Be2CdZn2Se5 (I-4m2)

This crystal was built from Mg2CdZn2Se5 (I-4m2; itself made from CdZn4Se5 by substitution) by replacing Mg by Be.

Method
The geometry is from r2SCAN (VASP, 450 eV cutoff) under symmetry constraints. Single-point runs followed with the hybrid HSE06 (VASP). Values from PBEsol (VASP) follow a separate relaxation.

Computing times, on virtual CPUs of a shared Intel Xeon server
Method | k-points | One run
r2SCAN (VASP) | 8×8×8 | 2.8 min on 6 CPUs
PBEsol (VASP) | 8×8×8 | 90 s on 4 CPUs
LAK (VASP) | 8×8×8 | 18 min on 2 CPUs
TASK (VASP) | 8×8×8 | 7.7 min on 2 CPUs
r2SCAN0 (VASP) | 4×4×4 | 8.9 min on 16 CPUs
HSE06 (VASP) | 5×5×5 | 27 min on 16 CPUs
One run is the wall time to compute the 10-atom cell from scratch, at fixed geometry with those k-points, plus any analysis of its bands, orbitals and charges, which differs between methods. Semilocal runs correct the energies, forces and stresses of r2SCAN0 (VASP) for a coarse k-mesh, and a single run's time leaves them out.

Structure
The crystal is tetragonal (I-4m2). Its primitive cell in extended XYZ format, in Å:
10
Lattice="0 -3.8916 0 -3.8916 0 0 1.9458 -1.9458 -14.2079" pbc="T T T"
Be -1.946 -1.946 -5.882
Be 0 -3.892 -8.326
Zn 0 -3.892 -3.205
Zn -1.946 -1.946 -11.003
Se 0 -1.946 -7.104
Se -1.946 -3.892 -9.529
Se 0 -1.946 -12.456
Se 0 -1.946 -1.752
Se -1.946 -3.892 -4.679
Cd -1.946 -1.946 0

Stability
At 0 K, the machine-learned potential PET-OMat-S finds no imaginary vibration in a supercell of 40 atoms.

Properties
Property | r2SCAN | HSE06 | PBEsol
Band gap (eV) | 2.08 | 2.59 | 1.50
Formation energy (eV/atom) | −0.818 | n/a | −0.654
Volume per atom (Å³) | 21.52 | n/a | 21.14
Harmonic-mean electron mass (m_e) | 0.179 | n/a | 0.142
Harmonic-mean hole mass (m_e) | 0.38 | n/a | 0.32

In r2SCAN the gap is direct; the valence edge is mainly Se p; the conduction edge is mainly Se s and Zn s. r2SCAN0 typically makes a semiconductor's gap 0.7 eV too wide. The hybrid r2SCAN0 in the program VASP disagrees on the band gap, giving 3.56 eV.